Crystal record: ZnGe2O5 (Cmcm)

This crystal was derived from MgGe2O5 (Cmcm; itself made from MgTi2O5 by substitution) by replacing Mg by Zn.

PBE: plane-wave DFT (our DFT code), gave the structure
HSE06@PBE: hybrid DFT (GPAW), at the PBE geometry
SevenNet-l3i5: machine-learned potential, relaxed for itself
r2SCAN: meta-GGA DFT (our DFT code), relaxed for itself

Computing times, on virtual CPUs of a shared Intel Xeon (Granite Rapids) server
Method | k-points | One run
PBE (our DFT code) | 7×7×3 | 81 s on 1 CPU
r2SCAN (our DFT code) | 7×7×3 | 51 s on 1 CPU
HSE06@PBE (GPAW) | 4×4×1 | not given
SevenNet-l3i5 | n/a | 1 s on 1 CPU
One run is the wall time to compute the 16-atom cell from scratch, at fixed geometry with those k-points, plus any analysis of its bands, orbitals and charges, which differs between methods.

{"space_group": "Cmcm (No. 63)", "abc_angstrom": [3.627, 9.868, 9.981], "angles": [90, 90, 90], "sites": [["O", "8f", 0, 0.3124, 0.0521], ["O", "8f", 0, 0.0491, 0.1093], ["O", "4c", 0, 0.207, 0.75], ["Zn", "4c", 0, 0.1873, 0.25], ["Ge", "8f", 0, 0.1302, 0.5636]]}

Zn has 6 O at 1.96 to 2.33 Å; Ge has 6 O at 1.83 to 2.14 Å.

Property | PBE | HSE06@PBE | SevenNet-l3i5 | r2SCAN
Band gap (eV) | 1.23 | 2.95 | n/a | 2.19
Formation energy (eV/atom) | −1.479 | n/a | −1.504 | −1.685
Volume per atom (Å³) | 11.16 | n/a | 11.19 | 10.67
Bulk modulus (GPa) | 166 | n/a | 166 | 199
Harmonic-mean electron mass (m_e) | 0.223 | n/a | n/a | 0.269
Shear modulus (GPa) | 63 | n/a | 61 | 72
Debye temperature from elasticity (K) | 509 | n/a | 501 | 541

In PBE the gap is indirect; the valence edge is mainly O p; the conduction edge is mainly Ge s and O s.

At 0 K, PBE finds no imaginary vibration at the zone centre.